Relaxed structures: Y4Cu2ZnGa

In Y4Cu2ZnGa, one Ga atom in 4 was replaced by Ge, Sn or Pb. All runs used one cell of 32 atoms, in which the atoms and the lattice relaxed.

Ge substituting for Ga in Y4Cu2ZnGa (R-3m), 1 in 4, relaxed in r2SCAN:
{"group": "R-3m", "cell": {"a": 9.943, "c": 24.538}, "sites": [["Cu", "6c", 0, 0, 0.2463], ["Cu", "18h", 0.0094, 0.5047, 0.2445], ["Ga", "9e", 0, 0.5, 0], ["Ge", "3a", 0, 0, 0], ["Y", "6c", 0, 0, 0.1251], ["Y", "6c", 0, 0, 0.3753], ["Y", "18h", 0.0009, 0.5004, 0.8747], ["Y", "18h", 0.0009, 0.5005, 0.6245], ["Zn", "3b", 0, 0, 0.5], ["Zn", "9d", 0, 0.5, 0.5]]}

Ge substituting for Ga in Y4Cu2ZnGa (R-3m), 1 in 4, relaxed in PBEsol:
{"group": "R-3m", "cell": {"a": 9.834, "c": 24.213}, "sites": [["Cu", "6c", 0, 0, 0.2527], ["Cu", "18h", 0.0088, 0.5044, 0.7459], ["Ga", "9d", 0, 0.5, 0.5], ["Ge", "3b", 0, 0, 0.5], ["Y", "6c", 0, 0, 0.1248], ["Y", "6c", 0, 0, 0.375], ["Y", "18h", 0.0009, 0.5004, 0.3746], ["Y", "18h", 0.0011, 0.5006, 0.1246], ["Zn", "3a", 0, 0, 0], ["Zn", "9e", 0, 0.5, 0]]}

Ge substituting for Ga in Y4Cu2ZnGa (R-3m), 1 in 4, relaxed in HSE06:
{"group": "R-3m", "cell": {"a": 10.013, "c": 24.668}, "sites": [["Cu", "6c", 0, 0, 0.2459], ["Cu", "18h", 0.0085, 0.5043, 0.2444], ["Ga", "9e", 0, 0.5, 0], ["Ge", "3a", 0, 0, 0], ["Y", "6c", 0, 0, 0.125], ["Y", "6c", 0, 0, 0.3752], ["Y", "18h", 0.0007, 0.5003, 0.6246], ["Y", "18h", 0.0008, 0.5004, 0.8749], ["Zn", "3b", 0, 0, 0.5], ["Zn", "9d", 0, 0.5, 0.5]]}

Sn substituting for Ga in Y4Cu2ZnGa (R-3m), 1 in 4, relaxed in r2SCAN:
{"group": "R-3m", "cell": {"a": 9.986, "c": 24.666}, "sites": [["Cu", "6c", 0, 0, 0.246], ["Cu", "18h", 0.0033, 0.5016, 0.2455], ["Ga", "9e", 0, 0.5, 0], ["Sn", "3a", 0, 0, 0], ["Y", "6c", 0, 0, 0.1284], ["Y", "6c", 0, 0, 0.3765], ["Y", "18h", 0.002, 0.501, 0.1257], ["Y", "18h", 0.0093, 0.5047, 0.3768], ["Zn", "3b", 0, 0, 0.5], ["Zn", "9d", 0, 0.5, 0.5]]}

Sn substituting for Ga in Y4Cu2ZnGa (R-3m), 1 in 4, relaxed in PBEsol:
{"group": "R-3m", "cell": {"a": 9.875, "c": 24.332}, "sites": [["Cu", "6c", 0, 0, 0.247], ["Cu", "18h", 0.0023, 0.5012, 0.2471], ["Ga", "9e", 0, 0.5, 0], ["Sn", "3a", 0, 0, 0], ["Y", "6c", 0, 0, 0.1285], ["Y", "6c", 0, 0, 0.3763], ["Y", "18h", 0.002, 0.501, 0.1258], ["Y", "18h", 0.0091, 0.5046, 0.3767], ["Zn", "3b", 0, 0, 0.5], ["Zn", "9d", 0, 0.5, 0.5]]}

Sn substituting for Ga in Y4Cu2ZnGa (R-3m), 1 in 4, relaxed in HSE06:
{"group": "R-3m", "cell": {"a": 10.055, "c": 24.794}, "sites": [["Cu", "6c", 0, 0, 0.2542], ["Cu", "18h", 0.0029, 0.5014, 0.7452], ["Ga", "9d", 0, 0.5, 0.5], ["Sn", "3b", 0, 0, 0.5], ["Y", "6c", 0, 0, 0.1237], ["Y", "6c", 0, 0, 0.3718], ["Y", "18h", 0.0018, 0.5009, 0.6255], ["Y", "18h", 0.0088, 0.5044, 0.8765], ["Zn", "3a", 0, 0, 0], ["Zn", "9e", 0, 0.5, 0]]}

Pb substituting for Ga in Y4Cu2ZnGa (R-3m), 1 in 4, relaxed in r2SCAN:
{"group": "R-3m", "cell": {"a": 9.993, "c": 24.72}, "sites": [["Cu", "6c", 0, 0, 0.246], ["Cu", "18h", 0.004, 0.502, 0.2449], ["Ga", "9e", 0, 0.5, 0], ["Pb", "3a", 0, 0, 0], ["Y", "6c", 0, 0, 0.1291], ["Y", "6c", 0, 0, 0.3767], ["Y", "18h", 0.0024, 0.5012, 0.1257], ["Y", "18h", 0.0115, 0.5057, 0.377], ["Zn", "3b", 0, 0, 0.5], ["Zn", "9d", 0, 0.5, 0.5]]}

Pb substituting for Ga in Y4Cu2ZnGa (R-3m), 1 in 4, relaxed in PBEsol:
{"group": "R-3m", "cell": {"a": 9.884, "c": 24.389}, "sites": [["Cu", "6c", 0, 0, 0.2469], ["Cu", "18h", 0.0032, 0.5016, 0.2466], ["Ga", "9e", 0, 0.5, 0], ["Pb", "3a", 0, 0, 0], ["Y", "6c", 0, 0, 0.1293], ["Y", "6c", 0, 0, 0.3765], ["Y", "18h", 0.0023, 0.5012, 0.1258], ["Y", "18h", 0.0116, 0.5058, 0.377], ["Zn", "3b", 0, 0, 0.5], ["Zn", "9d", 0, 0.5, 0.5]]}

Pb substituting for Ga in Y4Cu2ZnGa (R-3m), 1 in 4, relaxed in HSE06:
{"group": "R-3m", "cell": {"a": 10.065, "c": 24.838}, "sites": [["Cu", "6c", 0, 0, 0.2459], ["Cu", "18h", 0.0034, 0.5017, 0.2449], ["Ga", "9e", 0, 0.5, 0], ["Pb", "3a", 0, 0, 0], ["Y", "6c", 0, 0, 0.1288], ["Y", "6c", 0, 0, 0.3765], ["Y", "18h", 0.0022, 0.5011, 0.1256], ["Y", "18h", 0.0109, 0.5055, 0.3767], ["Zn", "3b", 0, 0, 0.5], ["Zn", "9d", 0, 0.5, 0.5]]}
